Relaxed structures: Th3Ge2

Films of Th3Ge2 with (101) faces were cut to different thicknesses. Each has the bulk's composition, and bare surfaces. The in-plane lattice was held at the bulk's, and all atoms relaxed.

The (101) surface of Th3Ge2 (P4/mbm), 3.6 Å film, relaxed in r2SCAN:
10
Lattice="9.0174 0 0 0 7.9982 0 0 0 16.1202" pbc="T T F"
Ge 5.771 5.43 6.555
Th 7.342 7.901 6.801
Th 1.488 1.218 7.109
Th 4.954 2.905 7.963
Ge 0.697 6.541 8.023
Ge 8.029 2.542 8.097
Th 3.772 6.904 8.158
Th 7.238 5.217 9.011
Th 1.384 3.902 9.319
Ge 2.955 1.431 9.566

The (101) surface of Th3Ge2 (P4/mbm), 3.6 Å film, relaxed in PBEsol:
10
Lattice="8.8926 0 0 0 7.8892 0 0 0 16.1202" pbc="T T F"
Ge 5.718 5.313 6.556
Th 7.2 7.82 6.825
Th 1.477 1.223 7.086
Th 4.88 2.836 7.981
Ge 0.675 6.475 8.023
Ge 7.93 2.53 8.098
Th 3.725 6.781 8.139
Th 7.128 5.168 9.034
Th 1.405 3.876 9.296
Ge 2.887 1.369 9.564

The (101) surface of Th3Ge2 (P4/mbm), 5.5 Å film, relaxed in r2SCAN:
15
Lattice="9.0174 0 0 0 7.9982 0 0 0 17.9404" pbc="T T F"
Th 1.239 1.46 6.773
Ge 6.33 5.018 7.006
Th 7.112 7.928 7.35
Ge 7.912 3.068 7.531
Th 3.879 6.482 7.871
Th 4.816 2.651 8.152
Ge 0.827 7.008 8.407
Th 1.629 3.999 8.97
Ge 2.431 0.99 9.533
Th 7.458 5.347 9.788
Th 8.396 1.516 10.069
Ge 4.363 4.93 10.41
Th 5.162 0.071 10.591
Ge 5.945 2.98 10.934
Th 2.018 6.538 11.167

The (101) surface of Th3Ge2 (P4/mbm), 5.5 Å film, relaxed in PBEsol:
15
Lattice="8.8926 0 0 0 7.8892 0 0 0 17.9404" pbc="T T F"
Th 1.244 1.443 6.812
Ge 6.22 4.949 7.012
Th 6.985 7.845 7.396
Ge 7.803 3.033 7.577
Th 3.804 6.417 7.862
Th 4.747 2.594 8.175
Ge 0.797 6.902 8.399
Th 1.606 3.945 8.97
Ge 2.415 0.987 9.541
Th 7.358 5.295 9.765
Th 8.301 1.472 10.078
Ge 4.302 4.856 10.363
Th 5.12 0.044 10.545
Ge 5.885 2.941 10.928
Th 1.968 6.446 11.129

The (101) surface of Th3Ge2 (P4/mbm), 7.3 Å film, relaxed in r2SCAN:
20
Lattice="9.0174 0 0 0 7.9982 0 0 0 19.7607" pbc="T T F"
Th 1.242 1.485 6.787
Ge 6.244 4.983 6.887
Th 7.1 7.908 7.321
Ge 7.859 3.058 7.477
Th 3.847 6.498 7.789
Th 4.839 2.654 8.298
Ge 0.84 7.005 8.431
Th 1.545 4.023 9.02
Ge 2.527 0.983 9.42
Th 7.433 5.392 9.696
Th 8.391 1.393 10.065
Ge 4.279 4.983 10.34
Th 5.261 0.024 10.741
Ge 5.966 3.006 11.329
Th 1.967 6.653 11.463
Th 2.959 2.499 11.971
Ge 7.965 7.057 12.284
Th 8.723 3.909 12.44
Ge 0.562 0.984 12.873
Th 5.564 5.484 12.973

The (101) surface of Th3Ge2 (P4/mbm), 7.3 Å film, relaxed in PBEsol:
20
Lattice="8.8926 0 0 0 7.8892 0 0 0 19.7607" pbc="T T F"
Th 1.233 1.452 6.825
Ge 6.141 4.918 6.907
Th 6.977 7.817 7.399
Ge 7.75 3.021 7.515
Th 3.779 6.433 7.807
Th 4.764 2.604 8.322
Ge 0.819 6.905 8.461
Th 1.54 3.961 9.028
Ge 2.482 0.961 9.438
Th 7.33 5.319 9.692
Th 8.275 1.374 10.069
Ge 4.23 4.906 10.323
Th 5.172 0.016 10.733
Ge 5.893 2.96 11.299
Th 1.948 6.549 11.439
Th 2.933 2.488 11.953
Ge 7.854 6.966 12.246
Th 8.627 3.873 12.362
Ge 0.571 0.973 12.853
Th 5.479 5.397 12.936
